Relaxed structures: Hf2N

Biaxial strain was applied to Hf2N in the (001) plane. Positive strain is tensile. The atoms and the rest of the lattice relaxed, so that the only stress is the imposed one.

Hf2N (P42/mnm), +0.75% biaxial strain in the (001) plane, relaxed in PBEsol (VASP):
{"group": "P4_2/mnm", "cell": {"a": 5.327, "c": 3.209}, "sites": [["Hf", "4f", 0.2043, 0.7957, 0.5], ["N", "2a", 0, 0, 0]]}

Hf2N (P42/mnm), +1.5% biaxial strain in the (001) plane, relaxed in PBEsol (VASP):
{"group": "P4_2/mnm", "cell": {"a": 5.367, "c": 3.197}, "sites": [["Hf", "4f", 0.2038, 0.7962, 0.5], ["N", "2a", 0, 0, 0]]}

Hf2N (P42/mnm), +2.25% biaxial strain in the (001) plane, relaxed in PBEsol (VASP):
{"group": "P4_2/mnm", "cell": {"a": 5.406, "c": 3.186}, "sites": [["Hf", "4f", 0.2033, 0.7967, 0.5], ["N", "2a", 0, 0, 0]]}

Hf2N (P42/mnm), +2.25% biaxial strain in the (001) plane, other dimensions held, relaxed in PBEsol (VASP):
{"group": "P4_2/mnm", "cell": {"a": 5.406, "c": 3.222}, "sites": [["Hf", "4f", 0.2032, 0.7968, 0.5], ["N", "2a", 0, 0, 0]]}
